Computed properties of Cr8Co (I4/mmm)

The starting structure is a calculated one from the Alexandria database (agm005504120).

How was it computed?
r2SCAN: meta-GGA DFT (VASP), gave the structure
PBEsol: plane-wave DFT (VASP), relaxed for itself
MACE-MPA-0: machine-learned potential, relaxed for itself
MS0: meta-GGA DFT (VASP), at the r2SCAN geometry

Computing times, on virtual CPUs of a shared Intel Xeon server
Method | k-points | One run
r2SCAN (VASP) | 11×11×11 | not given
r2SCAN (GPAW) | 11×11×11 | 36 min on 8 CPUs
PBEsol (VASP) | 11×11×11 | not given
MS0 (VASP) | 11×11×11 | not given
MACE-MPA-0 | n/a | under 1 s on 1 CPU
PBEsol+DMFT (w2dynamics) | 12×12×12 | not given
One run is the wall time to compute the 9-atom cell from scratch, at fixed geometry with those k-points, plus any analysis of its bands, orbitals and charges, which differs between methods. DMFT's k-points and times are for primitive cells, which can have fewer atoms, and one run covers its bands and all the iterations of its loop.

r2SCAN tends to overstate a metal's moments. MS0 is the first meta-GGA “made simple”. The density of states is a broadened average over interpolated bands, and can be 20% or more from the value at the Fermi level itself. The spins were started parallel, and another order may lie lower.

Where are the atoms?
The crystal is tetragonal (I4/mmm). Its primitive cell in POSCAR format:
Cr8Co
1.0
0 0 -2.8297
4.234 -4.234 -1.4149
-4.234 -4.234 1.4149
Cr Co
8 1
Direct
0.6671 0 0.3343
0.3329 0 0.6657
0.3329 0.3343 0
0.6671 0.6657 0
0.6686 0.3314 0.6686
0.3314 0.6686 0.3314
0 0.6686 0.6686
0 0.3314 0.3314
0 0 0

What does the calculation predict?
Formation energy (eV/atom): r2SCAN gives 0.307, PBEsol gives 0.073, MACE-MPA-0 gives 0.072
Spin moment per atom (μB): r2SCAN gives 0.36, PBEsol gives 0.25, MS0 gives 0.25
Volume per atom (Å³): r2SCAN gives 11.27, PBEsol gives 11.08, MACE-MPA-0 gives 11.65
Bulk modulus (GPa): MACE-MPA-0 gives 177
Density of states at E_F (states/eV per atom): r2SCAN gives 0.79, PBEsol gives 1.00, MS0 gives 0.78

It has no band gap in r2SCAN, and the states at the Fermi level are mainly Cr d. Dynamical mean-field theory (PBEsol+DMFT in w2dynamics; U = 7.3 eV and J = 0.88 eV on Co d; U = 4.5 eV and J = 0.7 eV on Cr d) describes the paramagnet at 600 K. Such results depend on U and J. The paramagnet is a metal whose quasiparticles are damped, so its mass enhancement is rough. It has a mass enhancement of 1.7 and unscreened d moments of up to 0.8 μB.

What is known of its stability?
At 0 K, MACE-MPA-0 finds no imaginary vibration in a supercell of 18 atoms. In r2SCAN it is unstable against its elements.